Relaxed structures: TaCo6Cu

A uniaxial stress strained TaCo6Cu along [001]. Positive strain is tensile. The atoms and the rest of the lattice relaxed, so that the only stress is the imposed one.

TaCo6Cu (P4/mmm), spin-polarized, relaxed in PBEsol (GPAW):
{"group": "P4/mmm", "cell": {"a": 3.579, "c": 7.065}, "sites": [["Co", "1c", 0.5, 0.5, 0], ["Co", "1d", 0.5, 0.5, 0.5], ["Co", "4i", 0, 0.5, 0.2614], ["Cu", "1b", 0, 0, 0.5], ["Ta", "1a", 0, 0, 0]]}

TaCo6Cu (P4/mmm), +1% uniaxial strain along [001], spin-polarized, relaxed in PBEsol (GPAW):
{"group": "P4/mmm", "cell": {"a": 3.566, "c": 7.137}, "sites": [["Co", "1c", 0.5, 0.5, 0], ["Co", "1d", 0.5, 0.5, 0.5], ["Co", "4i", 0, 0.5, 0.2611], ["Cu", "1b", 0, 0, 0.5], ["Ta", "1a", 0, 0, 0]]}

TaCo6Cu (P4/mmm), +2% uniaxial strain along [001], spin-polarized, relaxed in PBEsol (GPAW):
{"group": "P4/mmm", "cell": {"a": 3.553, "c": 7.207}, "sites": [["Co", "1c", 0.5, 0.5, 0], ["Co", "1d", 0.5, 0.5, 0.5], ["Co", "4i", 0, 0.5, 0.2608], ["Cu", "1b", 0, 0, 0.5], ["Ta", "1a", 0, 0, 0]]}

TaCo6Cu (P4/mmm), +3% uniaxial strain along [001], spin-polarized, relaxed in PBEsol (GPAW):
{"group": "P4/mmm", "cell": {"a": 3.541, "c": 7.278}, "sites": [["Co", "1c", 0.5, 0.5, 0], ["Co", "1d", 0.5, 0.5, 0.5], ["Co", "4i", 0, 0.5, 0.2605], ["Cu", "1b", 0, 0, 0.5], ["Ta", "1a", 0, 0, 0]]}

TaCo6Cu (P4/mmm), +3% uniaxial strain along [001], other dimensions held, spin-polarized, relaxed in PBEsol (GPAW):
{"group": "P4/mmm", "cell": {"a": 3.579, "c": 7.278}, "sites": [["Co", "1c", 0.5, 0.5, 0], ["Co", "1d", 0.5, 0.5, 0.5], ["Co", "4i", 0, 0.5, 0.2604], ["Cu", "1b", 0, 0, 0.5], ["Ta", "1a", 0, 0, 0]]}
